Relaxed structures: Fe2PtNi9

Biaxial strain was applied to Fe2PtNi9 in the (100) plane. Positive strain is tensile. The atoms and the rest of the lattice relaxed, so that the only stress is the imposed one.

Fe2PtNi9 (P4/mmm), +1.5% biaxial strain in the (100) plane, spin-polarized, relaxed in PBEsol (VASP):
{"group": "Pmmm", "cell": {"a": 3.468, "b": 3.584, "c": 10.694}, "sites": [["Fe", "2q", 0, 0, 0.3361], ["Ni", "1d", 0.5, 0, 0.5], ["Ni", "1f", 0.5, 0.5, 0], ["Ni", "1g", 0, 0.5, 0.5], ["Ni", "2r", 0, 0.5, 0.1751], ["Ni", "2s", 0.5, 0, 0.177], ["Ni", "2t", 0.5, 0.5, 0.3375], ["Pt", "1a", 0, 0, 0]]}

Fe2PtNi9 (P4/mmm), +3% biaxial strain in the (100) plane, spin-polarized, relaxed in PBEsol (VASP):
{"group": "Pmmm", "cell": {"a": 3.402, "b": 3.637, "c": 10.852}, "sites": [["Fe", "2q", 0, 0, 0.336], ["Ni", "1d", 0.5, 0, 0.5], ["Ni", "1f", 0.5, 0.5, 0], ["Ni", "1g", 0, 0.5, 0.5], ["Ni", "2r", 0, 0.5, 0.1739], ["Ni", "2s", 0.5, 0, 0.1776], ["Ni", "2t", 0.5, 0.5, 0.3372], ["Pt", "1a", 0, 0, 0]]}

Fe2PtNi9 (P4/mmm), +4.5% biaxial strain in the (100) plane, spin-polarized, relaxed in PBEsol (VASP):
{"group": "Pmmm", "cell": {"a": 3.332, "b": 3.69, "c": 11.011}, "sites": [["Fe", "2q", 0, 0, 0.3361], ["Ni", "1d", 0.5, 0, 0.5], ["Ni", "1f", 0.5, 0.5, 0], ["Ni", "1g", 0, 0.5, 0.5], ["Ni", "2r", 0, 0.5, 0.1726], ["Ni", "2s", 0.5, 0, 0.1782], ["Ni", "2t", 0.5, 0.5, 0.3368], ["Pt", "1a", 0, 0, 0]]}

Fe2PtNi9 (P4/mmm), +4.5% biaxial strain in the (100) plane, other dimensions held, spin-polarized, relaxed in PBEsol (VASP):
{"group": "Pmmm", "cell": {"a": 3.531, "b": 3.69, "c": 11.011}, "sites": [["Fe", "2q", 0, 0, 0.3355], ["Ni", "1d", 0.5, 0, 0.5], ["Ni", "1f", 0.5, 0.5, 0], ["Ni", "1g", 0, 0.5, 0.5], ["Ni", "2r", 0, 0.5, 0.1741], ["Ni", "2s", 0.5, 0, 0.1766], ["Ni", "2t", 0.5, 0.5, 0.3371], ["Pt", "1a", 0, 0, 0]]}
